Relaxed structures: Cd5Hg3S4Se4

One point defect at a time was put into Cd5Hg3S4Se4: Se interstitial; Hg interstitial. The perfect cell has 48 atoms. Its lattice was held, and the atoms relaxed.

Cd5Hg3S4Se4 (R3m), relaxed in PBEsol:
{"group": "R3m", "cell": {"a": 4.22, "c": 82.853}, "sites": [["Cd", "3a", 0, 0, 0.0015], ["Cd", "3a", 0, 0, 0.1241], ["Cd", "3a", 0, 0, 0.378], ["Cd", "3a", 0, 0, 0.6251], ["Cd", "3a", 0, 0, 0.751], ["Hg", "3a", 0, 0, 0.2481], ["Hg", "3a", 0, 0, 0.4972], ["Hg", "3a", 0, 0, 0.8746], ["S", "3a", 0, 0, 0.0936], ["S", "3a", 0, 0, 0.2176], ["S", "3a", 0, 0, 0.4666], ["S", "3a", 0, 0, 0.7205], ["Se", "3a", 0, 0, 0.3462], ["Se", "3a", 0, 0, 0.5934], ["Se", "3a", 0, 0, 0.8426], ["Se", "3a", 0, 0, 0.9698]]}

A neutral Se interstitial in Cd5Hg3S4Se4 (R3m), 48-atom cell, relaxed in PBEsol:
49
Lattice="6.3306 -3.655 0 0 -7.31 0 0 2.4367 -27.6176" pbc="T T T"
Se 0.018 -4.884 -25.175
Se 4.271 -4.884 -25.197
Se 2.135 -1.199 -25.191
Cd 2.153 -6.068 -24.275
Cd 0.048 -2.447 -24.27
Cd 4.227 -2.449 -24.29
Se 2.244 -6.036 -21.664
Se 0.161 -2.443 -21.657
Se 4.202 -2.449 -21.678
Hg 0.055 0.054 -20.926
Hg 4.367 -7.316 -20.76
Hg 2.175 -3.694 -20.472
S 4.46 -7.229 -18.255
S 0.425 0.384 -18.342
S 2.373 -3.593 -18.013
Hg 2.355 -1.163 -17.819
Hg 0.201 -4.533 -17.181
Hg 5.134 -4.487 -17.155
Se 3.74 -5.922 -15.756
Se 1.747 -1.088 -14.779
Se 6.078 -8.423 -14.558
Hg 3.816 -2.25 -13.779
Se 3.929 -4.882 -13.612
Hg 1.482 -6.218 -13.283
Hg 0.064 -2.401 -13.321
S 4.031 -2.52 -11.09
S 1.866 -6.233 -10.82
S 6.184 -6.22 -10.832
Cd 4.032 -7.461 -10.236
Cd 2.01 -3.754 -10.193
Cd 6.041 -3.758 -10.16
S 4.078 -7.4 -7.709
S 1.986 -3.743 -7.676
S 6.166 -3.743 -7.653
Cd 6.192 -8.604 -6.965
Cd 1.969 -1.3 -6.967
Cd 4.072 -4.982 -6.926
S 6.239 -8.591 -4.445
S 4.123 -4.946 -4.417
S 2.018 -1.281 -4.448
Cd 2.008 -6.161 -3.7
Cd 6.245 -6.157 -3.712
Cd 4.129 -2.5 -3.721
Se 2.074 -6.128 -1.081
Se 6.3 -6.123 -1.094
Se 4.19 -2.474 -1.1
Cd 4.193 -7.348 -0.191
Cd 2.079 -3.685 -0.184
Cd 6.295 -3.69 -0.17

A neutral Se interstitial in Cd5Hg3S4Se4 (R3m), 48-atom cell, relaxed in r2SCAN:
49
Lattice="6.3864 -3.6872 0 0 -7.3743 0 0 2.4581 -27.842" pbc="T T T"
Se 0.01 -4.913 -25.365
Se 4.328 -4.921 -25.394
Se 2.174 -1.179 -25.381
Cd 2.174 -6.075 -24.473
Cd 0.074 -2.45 -24.457
Cd 4.264 -2.471 -24.468
Se 2.314 -6.239 -21.838
Se 0.368 -2.571 -21.841
Se 4.191 -2.623 -21.837
Hg 0.021 -0.078 -21.166
Hg 4.619 -7.537 -21.137
Hg 2.273 -4.105 -20.418
S 4.521 -7.154 -18.594
S 0.368 0.514 -18.535
Hg 2.397 -0.977 -18.209
S 2.298 -3.43 -18.074
Hg 0.065 -4.418 -17.273
Hg 5.209 -4.441 -17.288
Se 3.783 -5.89 -15.919
Se 1.702 -1.174 -14.889
Se 6.178 -8.578 -14.651
Hg 3.855 -2.262 -13.958
Se 3.956 -4.932 -13.759
Hg 1.557 -6.427 -13.359
Hg 0.043 -2.512 -13.394
S 4.041 -2.514 -11.185
S 1.857 -6.258 -10.884
S 6.203 -6.253 -10.894
Cd 4.037 -7.517 -10.292
Cd 2.01 -3.749 -10.271
Cd 6.055 -3.759 -10.235
S 4.095 -7.453 -7.748
S 1.987 -3.76 -7.731
S 6.2 -3.761 -7.707
Cd 6.233 -8.666 -7.007
Cd 4.089 -5.01 -6.968
Cd 1.964 -1.297 -7.007
S 6.284 -8.653 -4.468
S 2.023 -1.278 -4.468
S 4.147 -4.978 -4.439
Cd 2.014 -6.201 -3.706
Cd 6.288 -6.198 -3.724
Cd 4.154 -2.508 -3.739
Se 2.092 -6.172 -1.066
Se 6.359 -6.169 -1.087
Se 4.229 -2.488 -1.099
Cd 4.233 -7.407 -0.185
Cd 2.103 -3.705 -0.169
Cd 6.348 -3.716 -0.158

A neutral Hg interstitial in Cd5Hg3S4Se4 (R3m), 48-atom cell, relaxed in PBEsol:
49
Lattice="6.3306 -3.655 0 0 -7.31 0 0 2.4367 -27.6176" pbc="T T T"
Se 6.327 -8.538 -25.204
Se 4.158 -4.879 -25.187
Se 2.075 -1.192 -25.178
Cd 6.288 -6.091 -24.34
Cd 4.197 -2.428 -24.339
Cd 2.076 -6.091 -24.192
Se 6.218 -6.135 -21.729
Se 4.23 -2.373 -21.728
Se 1.999 -6.041 -21.588
Hg 2.099 -3.504 -20.812
Hg 4.088 -7.283 -20.663
Hg 6.226 -3.75 -20.73
S 2.116 -3.516 -18.269
S 4.181 -7.335 -18.158
S 6.25 -3.749 -18.205
Hg 6.272 -8.49 -17.843
Hg 4.247 -4.829 -17.292
Hg 2.079 -1.33 -17.124
Hg 1.92 -5.955 -16.196
Se 4.308 -4.934 -14.456
Se 6.315 -8.522 -14.435
Se 2.198 -1.257 -14.404
Hg 0.096 -2.462 -13.428
Hg 4.306 -2.543 -13.44
Hg 2.117 -6.049 -13.298
S 4.238 -2.462 -10.905
S 0.028 -2.449 -10.896
S 2.139 -6.113 -10.836
Cd 4.274 -7.348 -10.181
Cd 2.131 -3.65 -10.158
Cd 6.329 -3.68 -10.165
S 4.233 -7.325 -7.663
S 0.013 -0.012 -7.651
S 2.122 -3.669 -7.646
Cd 0.008 -4.885 -6.93
Cd 4.234 -4.89 -6.934
Cd 2.124 -1.23 -6.93
S 6.329 -8.539 -4.418
S 4.222 -4.883 -4.422
S 2.11 -1.227 -4.416
Cd 2.112 -6.098 -3.702
Cd 0 -2.448 -3.7
Cd 4.219 -2.448 -3.699
Se 2.096 -6.082 -1.086
Se 6.307 -6.105 -1.083
Se 4.209 -2.446 -1.082
Cd 4.191 -7.32 -0.18
Cd 6.327 -3.666 -0.193
Cd 2.093 -3.646 -0.171
